Relaxed structures: La3ScO6

In La3ScO6, one O atom in 24 (site 1 of 4) was replaced by H, N or P. All runs used one cell of 40 atoms, in which the atoms and the lattice relaxed.

La3ScO6 (Cmc21), relaxed in HSE06:
{"group": "Cmc2_1", "cell": {"a": 9.425, "b": 11.832, "c": 5.811}, "sites": [["La", "4a", 0, 0.1041, 0.4998], ["La", "8b", 0.1949, 0.393, 0.5392], ["O", "4a", 0, 0.2847, 0.7278], ["O", "4a", 0, 0.4588, 0.2304], ["O", "8b", 0.1538, 0.2383, 0.2436], ["O", "8b", 0.1599, 0.0125, 0.7716], ["Sc", "4a", 0, 0.3109, 0.0704]]}

La3ScO6 (Cmc21), relaxed in PBEsol:
{"group": "Cmc2_1", "cell": {"a": 9.359, "b": 11.733, "c": 5.783}, "sites": [["La", "4a", 0, 0.1047, 0.4991], ["La", "8b", 0.1948, 0.3928, 0.5388], ["O", "4a", 0, 0.2838, 0.7258], ["O", "4a", 0, 0.4611, 0.2364], ["O", "8b", 0.1538, 0.2395, 0.2436], ["O", "8b", 0.1596, 0.012, 0.771], ["Sc", "4a", 0, 0.3131, 0.069]]}

La3ScO6 (Cmc21), relaxed in r2SCAN:
{"group": "Cmc2_1", "cell": {"a": 9.437, "b": 11.847, "c": 5.83}, "sites": [["La", "4a", 0, 0.1046, 0.9997], ["La", "8b", 0.1949, 0.3929, 0.961], ["O", "4a", 0, 0.2838, 0.7719], ["O", "4a", 0, 0.4601, 0.2688], ["O", "8b", 0.1538, 0.2391, 0.2568], ["O", "8b", 0.1598, 0.0123, 0.7282], ["Sc", "4a", 0, 0.312, 0.4303]]}

La3ScO6 (Cmc21), relaxed in r2SCAN+D3(BJ)-ATM:
{"group": "Cmc2_1", "cell": {"a": 9.413, "b": 11.812, "c": 5.819}, "sites": [["La", "4a", 0, 0.1047, 0.5004], ["La", "8b", 0.1947, 0.393, 0.5392], ["O", "4a", 0, 0.2835, 0.7279], ["O", "4a", 0, 0.4609, 0.2313], ["O", "8b", 0.154, 0.2394, 0.2432], ["O", "8b", 0.1598, 0.0123, 0.7717], ["Sc", "4a", 0, 0.3124, 0.0694]]}

H substituting for O (site 1 of 4) in La3ScO6 (Cmc21), 1 in 24, spin-polarized, relaxed in HSE06 (doubtful: the cells may differ in a second way, such as a distortion that only some of them made, so their differences needn't come from the stated change):
40
Lattice="9.5384 0 0 -4.7692 -5.8062 -5.8072 4.7692 5.765 -5.7655" pbc="T T T"
O 1.476 -0.166 -10.035
O 8.062 -0.166 -10.035
O 4.769 -0.375 -9.899
La 9.538 1.207 -8.717
La 2.835 -1.238 -8.494
La 6.704 -1.238 -8.494
Sc 4.769 1.809 -8.352
O -1.441 -2.891 -7.39
O 1.441 -2.891 -7.39
H 4.769 -2.632 -7.34
O 3.348 2.831 -7.347
O 6.19 2.831 -7.347
O 9.538 3.246 -7.335
O 1.473 0.125 -7.135
O 8.065 0.125 -7.135
O 4.769 0.006 -6.926
La 0 -1.248 -5.844
La 4.769 4.534 -5.821
La -1.891 -4.495 -5.568
La 1.891 -4.495 -5.568
La 2.857 1.274 -5.564
La 6.682 1.274 -5.564
Sc 4.769 -1.776 -5.409
Sc 9.538 3.817 -5.378
O 3.337 -2.815 -4.565
O 6.202 -2.815 -4.565
O 0 -3.281 -4.488
O 4.769 2.493 -4.482
O 8.116 2.849 -4.423
O 10.961 2.849 -4.423
O 1.495 -0.154 -4.241
O 8.043 -0.154 -4.241
O 4.769 -0.298 -4.042
La 9.538 1.135 -2.981
La 2.855 -1.322 -2.653
La 6.683 -1.322 -2.653
Sc 4.769 1.943 -2.517
O 1.506 0.127 -1.36
O 8.032 0.127 -1.36
O 4.769 0.36 -1.202

H substituting for O (site 1 of 4) in La3ScO6 (Cmc21), 1 in 24, spin-polarized, relaxed in PBEsol (doubtful: the cells may differ in a second way, such as a distortion that only some of them made, so their differences needn't come from the stated change):
40
Lattice="9.4872 0 0 -4.7436 -5.7313 -5.7585 4.7436 5.7111 -5.7375" pbc="T T T"
O 1.468 -0.139 -9.964
O 8.02 -0.139 -9.964
O 4.744 -0.261 -9.746
La 9.487 1.219 -8.665
La 2.809 -1.245 -8.432
La 6.678 -1.245 -8.432
Sc 4.744 1.764 -8.308
O -1.428 -2.891 -7.354
O 1.428 -2.891 -7.354
H 4.744 -2.573 -7.283
O 3.332 2.785 -7.332
O 6.155 2.785 -7.332
O 9.487 3.209 -7.305
O 1.469 0.126 -7.094
O 8.018 0.126 -7.094
O 4.744 0.045 -6.863
La 0 -1.237 -5.809
La 4.744 4.496 -5.793
La -1.878 -4.446 -5.525
La 1.878 -4.446 -5.525
La 2.836 1.278 -5.524
La 6.651 1.278 -5.524
Sc 4.744 -1.722 -5.368
Sc 9.487 3.87 -5.38
O 0 -3.226 -4.453
O 3.32 -2.77 -4.524
O 6.167 -2.77 -4.524
O 4.744 2.488 -4.464
O 8.082 2.857 -4.414
O 10.893 2.857 -4.414
O 1.482 -0.14 -4.216
O 8.005 -0.14 -4.216
O 4.744 -0.235 -3.973
La 9.487 1.152 -2.972
La 2.837 -1.303 -2.625
La 6.65 -1.303 -2.625
Sc 4.744 1.842 -2.531
O 1.482 0.137 -1.355
O 8.005 0.137 -1.355
O 4.744 0.27 -1.135

H substituting for O (site 1 of 4) in La3ScO6 (Cmc21), 1 in 24, spin-polarized, relaxed in r2SCAN (doubtful: the cells may differ in a second way, such as a distortion that only some of them made, so their differences needn't come from the stated change):
40
Lattice="9.5711 0 0 -4.7856 -5.785 -5.81 4.7856 5.7567 -5.7809" pbc="T T T"
O 1.48 -0.146 -10.045
O 8.091 -0.146 -10.045
O 4.786 -0.284 -9.844
La 9.571 1.221 -8.728
La 2.833 -1.255 -8.504
La 6.738 -1.255 -8.504
Sc 4.786 1.772 -8.377
O -1.44 -2.928 -7.426
O 1.44 -2.928 -7.426
O 3.36 2.799 -7.393
O 6.211 2.799 -7.393
O 9.571 3.228 -7.354
H 4.786 -2.613 -7.329
O 1.481 0.12 -7.148
O 8.09 0.12 -7.148
O 4.786 0.032 -6.917
La 0 -1.25 -5.852
La 4.786 4.532 -5.831
La -1.896 -4.483 -5.571
La 1.896 -4.483 -5.571
La 2.859 1.289 -5.57
La 6.712 1.289 -5.57
Sc 4.786 -1.734 -5.412
Sc 9.571 3.892 -5.421
O 3.348 -2.784 -4.574
O 6.223 -2.784 -4.574
O 0 -3.252 -4.483
O 4.786 2.51 -4.488
O 8.151 2.885 -4.459
O 10.991 2.885 -4.459
O 1.496 -0.141 -4.247
O 8.075 -0.141 -4.247
O 4.786 -0.243 -4.01
La 9.571 1.154 -2.992
La 2.859 -1.32 -2.649
La 6.712 -1.32 -2.649
Sc 4.786 1.861 -2.548
O 1.501 0.132 -1.362
O 8.07 0.132 -1.362
O 4.786 0.28 -1.151

N substituting for O (site 1 of 4) in La3ScO6 (Cmc21), 1 in 24, spin-polarized, relaxed in HSE06:
40
Lattice="9.406 0 0 -4.703 -5.9575 -5.8476 4.703 5.9249 -5.8146" pbc="T T T"
O 4.703 -0.537 -10.325
O 1.505 -0.171 -10.08
O 7.901 -0.171 -10.08
La 9.406 1.215 -8.731
La 2.867 -1.281 -8.55
La 6.539 -1.281 -8.55
Sc 4.703 2.253 -8.337
N 4.703 -2.608 -7.426
O 4.703 0.516 -7.411
O 9.406 3.363 -7.399
O -1.457 -2.85 -7.345
O 1.457 -2.85 -7.345
O 3.26 3.105 -7.312
O 6.146 3.105 -7.312
O 1.506 0.123 -7.17
O 7.9 0.123 -7.17
La 0 -1.262 -5.846
La 4.703 4.683 -5.821
La -1.842 -4.674 -5.626
La 1.842 -4.674 -5.626
La 2.875 1.251 -5.611
La 6.531 1.251 -5.611
Sc 9.406 3.666 -5.405
Sc 4.703 -2.251 -5.34
O 0 -3.408 -4.529
O 4.703 -0.481 -4.456
O 4.703 2.547 -4.496
O 3.246 -3.123 -4.377
O 6.16 -3.123 -4.377
O 7.947 2.802 -4.419
O 10.865 2.802 -4.419
O 1.511 -0.184 -4.263
O 7.895 -0.184 -4.263
La 9.406 1.185 -2.953
La 2.871 -1.27 -2.667
La 6.535 -1.27 -2.667
Sc 4.703 2.246 -2.504
O 4.703 0.507 -1.556
O 1.509 0.133 -1.333
O 7.897 0.133 -1.333

N substituting for O (site 1 of 4) in La3ScO6 (Cmc21), 1 in 24, spin-polarized, relaxed in PBEsol:
40
Lattice="9.3419 0 0 -4.6709 -5.906 -5.815 4.6709 5.8733 -5.782" pbc="T T T"
O 4.671 -0.502 -10.25
O 1.496 -0.176 -10.019
O 7.846 -0.176 -10.019
La 9.342 1.209 -8.681
La 2.854 -1.283 -8.493
La 6.487 -1.283 -8.493
Sc 4.671 2.222 -8.296
N 4.671 -2.552 -7.419
O 9.342 3.317 -7.373
O -1.443 -2.843 -7.295
O 1.443 -2.843 -7.295
O 4.671 0.502 -7.34
O 3.235 3.074 -7.266
O 6.107 3.074 -7.266
O 1.492 0.116 -7.13
O 7.85 0.116 -7.13
La 0 -1.258 -5.813
La 4.671 4.633 -5.792
La -1.822 -4.638 -5.592
La 1.822 -4.638 -5.592
La 2.858 1.241 -5.582
La 6.484 1.241 -5.582
Sc 9.342 3.656 -5.384
Sc 4.671 -2.217 -5.336
O 0 -3.366 -4.515
O 4.671 2.534 -4.484
O 3.224 -3.091 -4.359
O 6.118 -3.091 -4.359
O 4.671 -0.459 -4.413
O 7.893 2.79 -4.392
O 10.791 2.79 -4.392
O 1.498 -0.176 -4.239
O 7.843 -0.176 -4.239
La 9.342 1.191 -2.935
La 2.855 -1.258 -2.658
La 6.486 -1.258 -2.658
Sc 4.671 2.201 -2.498
O 4.671 0.467 -1.53
O 1.496 0.133 -1.324
O 7.846 0.133 -1.324

N substituting for O (site 1 of 4) in La3ScO6 (Cmc21), 1 in 24, spin-polarized, relaxed in r2SCAN:
40
Lattice="9.4188 0 0 -4.7094 -5.9655 -5.8653 4.7094 5.9322 -5.8316" pbc="T T T"
O 4.709 -0.523 -10.365
O 1.508 -0.174 -10.105
O 7.911 -0.174 -10.105
La 9.419 1.221 -8.751
La 2.876 -1.285 -8.572
La 6.543 -1.285 -8.572
Sc 4.709 2.252 -8.365
N 4.709 -2.608 -7.452
O -1.459 -2.864 -7.365
O 1.459 -2.864 -7.365
O 4.709 0.508 -7.44
O 9.419 3.356 -7.422
O 3.263 3.104 -7.332
O 6.156 3.104 -7.332
O 1.508 0.121 -7.188
O 7.911 0.121 -7.188
La 0 -1.27 -5.859
La 4.709 4.683 -5.833
La -1.841 -4.684 -5.642
La 1.841 -4.684 -5.642
La 2.881 1.252 -5.628
La 6.537 1.252 -5.628
Sc 4.709 -2.249 -5.364
Sc 9.419 3.678 -5.426
O 0 -3.404 -4.543
O 4.709 -0.47 -4.476
O 4.709 2.559 -4.509
O 3.249 -3.122 -4.392
O 6.17 -3.122 -4.392
O 7.957 2.814 -4.433
O 10.88 2.814 -4.433
O 1.513 -0.183 -4.273
O 7.906 -0.183 -4.273
La 9.419 1.193 -2.958
La 2.877 -1.27 -2.676
La 6.541 -1.27 -2.676
Sc 4.709 2.24 -2.515
O 4.709 0.49 -1.568
O 1.511 0.134 -1.334
O 7.908 0.134 -1.334

P substituting for O (site 1 of 4) in La3ScO6 (Cmc21), 1 in 24, spin-polarized, relaxed in HSE06:
40
Lattice="9.5006 0 0 -4.7503 -6.0412 -6.0116 4.7503 5.8544 -5.82" pbc="T T T"
O 4.75 -0.834 -10.274
O 1.491 -0.24 -10.304
O 8.01 -0.24 -10.304
La 2.809 -1.372 -8.796
La 6.691 -1.372 -8.796
La 9.501 1.126 -8.841
Sc 4.75 2.122 -8.461
O -1.394 -2.921 -7.602
O 1.394 -2.921 -7.602
O 4.75 0.405 -7.448
O 3.331 2.996 -7.398
O 6.17 2.996 -7.398
O 9.501 3.303 -7.41
P 4.75 -3.037 -7.328
O 1.53 0.029 -7.319
O 7.971 0.029 -7.319
La 0 -1.377 -6.052
La -1.993 -4.566 -5.87
La 1.993 -4.566 -5.87
La 4.75 4.633 -5.863
La 2.917 1.164 -5.716
La 6.584 1.164 -5.716
Sc 9.501 3.595 -5.401
Sc 4.75 -2.133 -5.101
O 0 -3.537 -4.691
O 4.75 2.534 -4.579
O 8.025 2.659 -4.515
O 10.976 2.659 -4.515
O 1.553 -0.354 -4.404
O 7.948 -0.354 -4.404
O 3.287 -3.113 -4.286
O 6.214 -3.113 -4.286
O 4.75 -0.341 -4.302
La 9.501 0.953 -3.23
La 2.889 -1.292 -2.599
La 6.612 -1.292 -2.599
Sc 4.75 2.145 -2.576
O 1.512 0.126 -1.402
O 7.989 0.126 -1.402
O 4.75 0.528 -1.408

P substituting for O (site 1 of 4) in La3ScO6 (Cmc21), 1 in 24, spin-polarized, relaxed in PBEsol:
40
Lattice="9.4344 0 0 -4.7172 -5.9528 -5.9811 4.7172 5.7711 -5.7928" pbc="T T T"
O 1.477 -0.229 -10.258
O 7.958 -0.229 -10.258
O 4.717 -0.747 -10.181
La 9.434 1.122 -8.807
La 2.791 -1.378 -8.748
La 6.643 -1.378 -8.748
Sc 4.717 2.045 -8.43
O -1.379 -2.93 -7.591
O 1.379 -2.93 -7.591
O 3.31 2.931 -7.372
O 6.125 2.931 -7.372
O 9.434 3.214 -7.386
P 4.717 -3.021 -7.273
O 1.517 0.014 -7.286
O 7.917 0.014 -7.286
O 4.717 0.353 -7.34
La 0 -1.37 -6.034
La -1.983 -4.495 -5.83
La 1.983 -4.495 -5.83
La 4.717 4.57 -5.838
La 2.888 1.162 -5.692
La 6.546 1.162 -5.692
Sc 9.434 3.622 -5.394
Sc 4.717 -2.034 -5.099
O 0 -3.468 -4.676
O 4.717 2.513 -4.577
O 7.976 2.673 -4.493
O 10.893 2.673 -4.493
O 1.548 -0.344 -4.392
O 7.887 -0.344 -4.392
O 3.27 -3.034 -4.276
O 6.164 -3.034 -4.276
O 4.717 -0.261 -4.195
La 9.434 0.956 -3.229
La 2.874 -1.274 -2.584
La 6.56 -1.274 -2.584
Sc 4.717 2.022 -2.59
O 1.493 0.136 -1.406
O 7.942 0.136 -1.406
O 4.717 0.436 -1.341

P substituting for O (site 1 of 4) in La3ScO6 (Cmc21), 1 in 24, spin-polarized, relaxed in r2SCAN:
40
Lattice="9.5161 0 0 -4.7581 -6.0278 -6.0282 4.7581 5.8461 -5.8408" pbc="T T T"
O 4.758 -0.776 -10.322
O 1.492 -0.235 -10.336
O 8.024 -0.235 -10.336
La 9.516 1.134 -8.865
La 2.816 -1.376 -8.823
La 6.7 -1.376 -8.823
Sc 4.758 2.103 -8.493
O -1.393 -2.939 -7.636
O 1.393 -2.939 -7.636
O 4.758 0.383 -7.461
O 3.337 2.98 -7.427
O 6.179 2.98 -7.427
O 9.516 3.273 -7.438
P 4.758 -3.028 -7.341
O 1.532 0.025 -7.339
O 7.984 0.025 -7.339
La 0 -1.381 -6.07
La -1.986 -4.567 -5.875
La 1.986 -4.567 -5.875
La 4.758 4.625 -5.881
La 2.918 1.169 -5.736
La 6.598 1.169 -5.736
Sc 9.516 3.626 -5.432
Sc 4.758 -2.106 -5.122
O 0 -3.515 -4.703
O 4.758 2.542 -4.598
O 8.04 2.687 -4.532
O 10.993 2.687 -4.532
O 1.557 -0.347 -4.418
O 7.959 -0.347 -4.418
O 3.292 -3.093 -4.301
O 6.224 -3.093 -4.301
O 4.758 -0.309 -4.291
La 9.516 0.963 -3.24
La 2.897 -1.288 -2.606
La 6.619 -1.288 -2.606
Sc 4.758 2.105 -2.596
O 1.513 0.129 -1.407
O 8.003 0.129 -1.407
O 4.758 0.485 -1.4

P substituting for O (site 1 of 4) in La3ScO6 (Cmc21), 1 in 24, spin-polarized, relaxed in r2SCAN+D3(BJ)-ATM:
40
Lattice="9.4916 0 0 -4.7458 -5.9966 -6.0175 4.7458 5.8182 -5.8328" pbc="T T T"
O 4.746 -0.741 -10.298
O 1.488 -0.231 -10.321
O 8.004 -0.231 -10.321
La 9.492 1.132 -8.853
La 2.808 -1.374 -8.806
La 6.684 -1.374 -8.806
Sc 4.746 2.076 -8.484
O -1.388 -2.94 -7.633
O 1.388 -2.94 -7.633
O 4.746 0.36 -7.435
O 3.329 2.958 -7.421
O 6.163 2.958 -7.421
O 9.492 3.243 -7.425
P 4.746 -3.016 -7.32
O 1.528 0.023 -7.328
O 7.963 0.023 -7.328
La 0 -1.377 -6.063
La -1.981 -4.543 -5.86
La 1.981 -4.543 -5.86
La 4.746 4.604 -5.874
La 2.908 1.169 -5.727
La 6.584 1.169 -5.727
Sc 9.492 3.635 -5.43
Sc 4.746 -2.075 -5.116
O 0 -3.488 -4.692
O 4.746 2.537 -4.592
O 8.021 2.692 -4.528
O 10.963 2.692 -4.528
O 1.554 -0.344 -4.413
O 7.938 -0.344 -4.413
O 3.284 -3.067 -4.297
O 6.207 -3.067 -4.297
O 4.746 -0.281 -4.265
La 9.492 0.964 -3.239
La 2.89 -1.281 -2.599
La 6.602 -1.281 -2.599
Sc 4.746 2.066 -2.601
O 1.507 0.133 -1.408
O 7.984 0.133 -1.408
O 4.746 0.453 -1.384
